Relaxed structures: InGaPSb

Films of InGaPSb with (11-20) faces were cut to different thicknesses. Each has the bulk's composition, and bare surfaces. Indices refer to the conventional cell of the ordered crystal (P3m1). The in-plane lattice was held at the bulk's, and all atoms relaxed.

The (11-20) surface of InGaPSb (P3m1), 4.2 Å film, relaxed in r2SCAN (VASP):
8
Lattice="7.0916 0 0 0 7.3168 0 0 0 15.0994" pbc="T T F"
Sb 4.672 5.943 5.94
P 0.94 3.801 6.712
Ga 6.989 5.819 7.172
In 3.356 3.949 7.376
In 3.356 0.29 7.723
Ga 6.989 2.161 7.927
P 0.94 0.142 8.388
Sb 4.672 2.285 9.16

The (11-20) surface of InGaPSb (P3m1), 6.3 Å film, relaxed in r2SCAN (VASP):
12
Lattice="7.0916 0 0 0 7.3168 0 0 0 17.1989" pbc="T T F"
Sb 4.617 6.336 6.029
P 0.822 3.612 6.547
In 3.306 4.001 6.755
Ga 6.985 5.71 7.033
Sb 4.642 2.357 8.599
Ga 0.271 2.49 8.599
In 3.522 7.081 8.599
P 0.889 7.289 8.599
Ga 6.985 5.71 10.166
In 3.306 4.001 10.444
P 0.822 3.612 10.652
Sb 4.617 6.336 11.17

The (11-20) surface of InGaPSb (P3m1), 8.4 Å film, relaxed in r2SCAN (VASP):
16
Lattice="7.0916 0 0 0 7.3168 0 0 0 19.2983" pbc="T T F"
Sb 4.633 6.25 5.848
P 0.822 3.667 6.743
In 3.303 4.069 6.918
Ga 6.896 5.743 7.137
In 3.462 7.178 8.279
P 0.874 7.312 8.586
Ga 0.225 2.429 8.676
Sb 4.609 2.374 8.686
Sb 4.609 6.033 10.613
Ga 0.225 6.088 10.622
P 0.874 3.653 10.712
In 3.462 3.52 11.019
Ga 6.896 2.085 12.161
In 3.303 0.411 12.381
P 0.822 0.009 12.556
Sb 4.633 2.592 13.45
